Relaxed structures: CaBi2O4

Films of CaBi2O4 with (010) faces were cut to different thicknesses. Each has the bulk's composition, and bare surfaces. Indices refer to the conventional cell of the ordered crystal (Fdd2). The in-plane lattice was held at the bulk's, and all atoms relaxed.

CaBi2O4 (Fdd2), relaxed in LDA (CP2K):
{"group": "Fdd2", "cell": {"a": 11.158, "b": 11.789, "c": 6.764}, "sites": [["Bi", "16b", 0.0416, 0.2496, 0.7549], ["Ca", "8a", 0, 0, 0.9982], ["O", "16b", 0.1201, 0.1683, 0.4814], ["O", "16b", 0.1245, 0.4098, 0.2615]]}

The (010) surface of CaBi2O4 (Fdd2), 6.0 Å film, relaxed in PBEsol (our DFT code):
14
Lattice="6.5861 0 0 -3.1703 5.7729 0 0 0 18.1924" pbc="T T F"
O 0.461 3.434 6.852
O 5.531 0.822 6.964
Ca -1.585 2.95 7.611
Bi 2.105 4.567 7.591
Bi 1.007 1.295 7.713
O -2.048 4.962 8.731
O 3.171 2.139 8.867
O -0.122 2.139 9.326
O 1.245 4.962 9.461
Bi 4.3 1.295 10.48
Ca 1.708 2.95 10.581
Bi -1.188 4.567 10.602
O 2.238 0.822 11.228
O 3.754 3.434 11.341

The (010) surface of CaBi2O4 (Fdd2), 6.0 Å film, relaxed in LDA (CP2K):
14
Lattice="6.5236 0.0711 0 -3.0778 5.7524 0 0 0 18.1924" pbc="T T F"
O 0.499 3.435 6.894
O 5.481 0.899 7.01
Ca -1.546 2.948 7.627
Bi 2.141 4.604 7.568
Bi 1.052 1.282 7.743
O -1.984 4.948 8.74
O 3.135 2.193 8.845
O -0.127 2.158 9.348
O 1.278 4.984 9.453
Bi 4.314 1.318 10.449
Ca 1.715 2.984 10.566
Bi -1.121 4.569 10.624
O 2.219 0.864 11.183
O 3.761 3.471 11.299

The (010) surface of CaBi2O4 (Fdd2), 8.9 Å film, relaxed in LDA (CP2K):
21
Lattice="6.5236 0.0711 0 -3.0778 5.7524 0 0 0 21.1694" pbc="T T F"
O 0.298 3.492 7.034
O 5.174 1.035 7.251
Bi 2.015 4.667 7.566
Bi 0.943 1.4 7.691
Ca 4.758 3.113 7.732
O 2.701 2.459 8.604
O -2.18 5.072 8.872
O -0.179 2.177 9.484
O 1.29 4.995 9.549
Bi 4.676 1.209 10.46
Ca 1.766 2.984 10.585
Bi -1.191 4.68 10.709
O 3.758 3.535 11.62
O 1.995 0.891 11.685
O 5.495 0.531 12.297
O 0.855 3.551 12.566
Ca 0.438 5.669 13.437
Bi 0.773 1.501 13.478
Bi 3.121 4.013 13.604
O -1.584 5.034 13.918
O 2.918 1.942 14.135

The (010) surface of CaBi2O4 (Fdd2), 11.9 Å film, relaxed in PBEsol (our DFT code):
28
Lattice="6.5861 0 0 -3.1703 5.7729 0 0 0 24.1464" pbc="T T F"
O 0.221 3.437 7.093
Ca 4.718 3.106 7.569
Bi 1.934 4.524 7.64
O 5.191 1.002 7.737
Bi 0.9 1.278 7.843
O 2.684 2.549 8.511
O -2.142 4.978 8.857
O 0.196 1.92 9.733
O 1.336 4.852 9.665
Bi 4.822 1.138 10.305
Ca 2.035 2.873 10.715
Bi -1.064 4.526 10.691
O 2.395 0.652 11.57
O 3.935 3.502 11.882
O 5.52 0.616 12.265
O 0.81 3.539 12.576
Ca 0.45 5.759 13.431
Bi 0.521 1.64 13.455
Bi 3.236 4.024 13.842
O -1.389 4.807 14.413
O 2.921 1.966 14.481
O -0.556 2.091 15.289
O 1.099 5.436 15.635
Bi -0.685 4.165 16.303
O 3.605 3.888 16.409
Bi 3.519 1.637 16.506
Ca 6.303 0.22 16.578
O 1.806 0.551 17.053

The (010) surface of CaBi2O4 (Fdd2), 11.9 Å film, relaxed in LDA (CP2K):
28
Lattice="6.5236 0.0711 0 -3.0778 5.7524 0 0 0 24.1464" pbc="T T F"
O 0.268 3.439 7.124
Ca 4.714 3.157 7.608
Bi 1.973 4.564 7.669
O 5.166 1.051 7.756
Bi 0.933 1.303 7.864
O 2.712 2.568 8.555
O -2.107 4.964 8.869
O 0.184 1.988 9.743
O 1.351 4.876 9.69
Bi 4.776 1.188 10.344
Ca 2.041 2.902 10.724
Bi -0.991 4.529 10.697
O 2.368 0.703 11.579
O 3.951 3.495 11.863
O 5.49 0.619 12.283
O 0.829 3.579 12.567
Bi 0.548 1.653 13.449
Ca 0.502 5.778 13.423
Bi 3.237 4.065 13.802
O -1.355 4.865 14.403
O 2.89 2 14.456
O -0.568 2.088 15.277
O 1.174 5.444 15.591
Bi -0.606 4.179 16.282
O 3.627 3.927 16.39
Ca 6.253 0.281 16.539
Bi 3.512 1.688 16.477
O 1.807 0.563 17.022

The (010) surface of CaBi2O4 (Fdd2), 14.9 Å film, relaxed in PBEsol (our DFT code):
35
Lattice="6.5861 0 0 -3.1703 5.7729 0 0 0 27.1234" pbc="T T F"
O 5.272 0.904 7.143
O 0.325 3.498 7.067
Bi 2.059 4.621 7.588
Bi 1.016 1.355 7.728
Ca 4.842 2.976 7.674
O 2.834 2.277 8.735
O -2.185 5.056 8.766
O -0.117 2.05 9.477
O 1.335 4.946 9.598
Bi 4.644 1.159 10.475
Ca 1.782 2.895 10.627
Bi -1.156 4.601 10.607
O 2.24 0.728 11.585
O 3.784 3.556 11.679
O 5.335 0.619 12.504
O 0.51 3.658 12.516
Bi 0.433 1.726 13.499
Ca 3.299 0.01 13.562
Bi 3.012 4.097 13.624
O 2.853 2.087 14.619
O -1.918 5.094 14.607
O -0.413 2.142 15.444
O 1.268 5.2 15.538
Ca -0.028 0.069 16.497
Bi -0.289 4.088 16.516
Bi 3.659 1.742 16.648
O 1.984 0.664 17.526
O 3.561 3.77 17.646
O 5.51 0.694 18.389
O 0.605 3.405 18.357
Ca -1.43 2.79 19.45
Bi 2.407 4.429 19.395
Bi 1.352 1.143 19.536
O 3.133 2.169 19.98
O -1.968 4.855 20.056

The (010) surface of CaBi2O4 (Fdd2), 14.9 Å film, relaxed in LDA (CP2K):
35
Lattice="6.5236 0.0711 0 -3.0778 5.7524 0 0 0 27.1234" pbc="T T F"
O 0.347 3.515 7.099
O 5.257 0.97 7.184
Bi 2.069 4.661 7.629
Ca 4.81 3.04 7.729
Bi 1.02 1.376 7.758
O 2.845 2.324 8.779
O -2.13 5.052 8.793
O -0.135 2.122 9.495
O 1.31 4.978 9.634
Bi 4.565 1.226 10.547
Ca 1.763 2.927 10.646
Bi -1.074 4.597 10.608
O 2.261 0.779 11.581
O 3.781 3.552 11.66
O 5.304 0.607 12.545
O 0.597 3.696 12.552
Bi 0.48 1.718 13.544
Ca 3.263 0.037 13.562
Bi 2.997 4.16 13.579
O 2.779 2.101 14.578
O -1.848 5.143 14.572
O -0.429 2.113 15.463
O 1.317 5.268 15.543
Ca -0.006 0.042 16.478
Bi -0.254 4.112 16.516
Bi 3.678 1.751 16.576
O 2.01 0.633 17.49
O 3.648 3.815 17.628
O 5.469 0.772 18.344
O 0.653 3.406 18.33
Ca -1.374 2.768 19.394
Bi 2.438 4.468 19.365
Bi 1.367 1.146 19.494
O 3.121 2.235 19.94
O -1.887 4.836 20.024
